RbScSe2 (R3m)

This crystal was derived from CsScS2 (R3m) by replacing Cs by Rb, then replacing S by Se.

Method
The geometry is from HSE06 (our DFT code, 420 eV cutoff) under symmetry constraints. Single-point runs followed with RPA@r2SCAN (VASP). Values from r2SCAN (our DFT code) and the machine-learned potential PET-OMAD-S follow a separate relaxation.

Computing times, on virtual CPUs of a shared AMD EPYC server
Method | k-points | One run
HSE06 (our DFT code) | 9×9×9 | 2.3 min on 8 CPUs
HSE06 (VASP) | 4×4×4 | not given
r2SCAN (our DFT code) | 9×9×9 | 78 s on 1 CPU
OFR2 (VASP) | 9×9×9 | not given
revTPSS (VASP) | 9×9×9 | not given
PBEsol0 (VASP) | 5×5×5 | not given
RPA@r2SCAN (VASP) | n/a | not given
HSE06+BSE (VASP) | 9×9×9 | not given
PET-OMAD-S | n/a | under 1 s on 1 CPU
One run is the wall time to compute the 4-atom cell from scratch, at fixed geometry with those k-points, plus any analysis of its bands, orbitals and charges, which differs between methods. Semilocal runs correct the energies, forces and stresses of HSE06 (VASP) for a coarse k-mesh, and a single run's time leaves them out. The time of a method with +BSE in its name includes its semilocal bands and screening, but not the run whose gap it borrows. The RPA's time for a cell covers about twenty starts of its program, on the primitive cell and several k-meshes, which count as one run.

The RPA's numerical error is about 5 meV per atom in a crystal with a clear gap and 15 in one without, or at times three times that, so it doesn't resolve smaller differences.

Structure
The crystal is trigonal (R3m). Its primitive cell in extended XYZ format, in Å:
4
Lattice="-4.0073 0 0 -2.0036 -3.4704 0 2.0036 1.1568 7.963" pbc="T T T"
Se -2.004 -1.157 2.462
Se 0 0 5.416
Sc -4.007 -2.314 3.936
Rb -4.007 -2.314 7.961

Rb has 6 Se at 3.38 to 3.44 Å; Sc has 6 Se at 2.74 to 2.75 Å.

Properties
Band gap (eV): HSE06 gives 2.44, r2SCAN gives 1.85
Formation energy (eV/atom): HSE06 gives −1.789, r2SCAN gives −1.850, RPA@r2SCAN gives −1.830, PET-OMAD-S gives −1.595
Volume per atom (Å³): HSE06 gives 27.69, r2SCAN gives 27.68, PET-OMAD-S gives 26.72
Bulk modulus (GPa): PET-OMAD-S gives 41
Harmonic-mean electron mass (m_e): HSE06 gives 0.692, r2SCAN gives 0.813
Harmonic-mean hole mass (m_e): HSE06 gives 0.47, r2SCAN gives 0.50

In HSE06 the gap is indirect; the valence edge is mainly Se p; the conduction edge is mainly Sc d. The hybrid PBEsol0 in the program VASP disagrees on the band gap, giving 3.10 eV. Excitons were added by the Bethe-Salpeter equation (HSE06+BSE, in VASP), on r2SCAN bands moved rigidly to the gap of HSE06. In tests, such excitons' binding energies lay 10 to 90% above those of published calculations. The ions are held still. In a polar crystal their screening weakens the real binding, at times severalfold if it is well under 1 eV. HSE06's gap is often 1 to 3 eV too narrow in a wide-gap crystal, and about 1 eV in a thin film, which puts the excitons too low by as much, and an index up to 15% too high. In HSE06+BSE, the lowest direct exciton's binding energy is 0.39 eV and the lowest bright exciton's energy is 2.56 eV. The binding energy counts from the smallest direct gap, and that exciton is dark or weak.

Stability
At 0 K, PET-OMAD-S finds no imaginary vibration in a supercell of 16 atoms.